Crystal record: AuAlSiO4 (I-4)

This crystal was modelled from AgAlSiO4 (I-4) by replacing Ag by Au.

How was it computed?
The geometry is from PBEsol (VASP, 520 eV cutoff) under symmetry constraints. Single-point runs followed with the hybrid HSE06 (Quantum ESPRESSO). Values from the machine-learned potential SevenNet-0+D3(BJ) follow a separate relaxation.

Computing times, on virtual CPUs of a shared Intel Xeon server
Method | k-points | One run
PBEsol (VASP) | 7×7×7 | not given
rMGGAC (VASP) | 7×7×7 | not given
HSE06 (Quantum ESPRESSO) | 4×4×4 | 11 min on 16 CPUs
HSEsol (VASP) | 4×4×4 | not given
RPA@r2SCAN (VASP) | n/a | not given
SevenNet-0+D3(BJ) | n/a | under 1 s on 1 CPU
One run is the wall time to compute the 7-atom cell from scratch, at fixed geometry with those k-points, plus any analysis of its bands, orbitals and charges, which differs between methods. Semilocal runs correct the energies, forces and stresses of HSEsol (VASP) for a coarse k-mesh, and a single run's time leaves them out. The RPA's time for a cell covers about twenty starts of its program, on the primitive cell and several k-meshes, which count as one run.

A machine-learned potential finds that this structure, once disturbed, distorts and gains at least 55 meV per atom.

Where are the atoms?
The crystal is tetragonal (I-4). Its primitive cell in extended XYZ format, in Å:
7
Lattice="-2.4701 2.4701 3.8778 2.4701 -2.4701 3.8778 2.4701 2.4701 -3.8778" pbc="T T T"
O 1.298 -0.649 2.882
O 1.821 1.172 0.995
O 1.172 3.12 -0.995
O 0.649 1.298 4.873
Al 0 0 3.878
Si 2.47 0 1.939
Au 0 0 0

Al has 4 O at 1.76 Å; Si has 4 O at 1.64 Å; Au has 4 O at 2.38 Å.

What does the calculation predict?
Band gap (eV): PBEsol gives 0.68, HSE06 gives 2.15
Formation energy (eV/atom): PBEsol gives −2.127, SevenNet-0+D3(BJ) gives −2.120
Volume per atom (Å³): PBEsol gives 13.52, SevenNet-0+D3(BJ) gives 14.00
Harmonic-mean electron mass (m_e): PBEsol gives 0.444
Harmonic-mean hole mass (m_e): PBEsol gives 3.98
Highest TO phonon at Γ (cm⁻¹): PBEsol gives 950, SevenNet-0+D3(BJ) gives 954

In PBEsol the gap is indirect; the valence edge is mainly Au d and O p.

What is known of its stability?
At 0 K, PBEsol finds it unstable, with imaginary vibration at the zone centre (down to 59i cm⁻¹). The RPA's numerical error is about 5 meV per atom in a crystal with a clear gap and 15 in one without, or at times three times that, so it doesn't resolve smaller differences. In RPA@r2SCAN (VASP), at the PBEsol geometry and so with some strain energy, this crystal's formation energy from the elements is −2.304 eV/atom.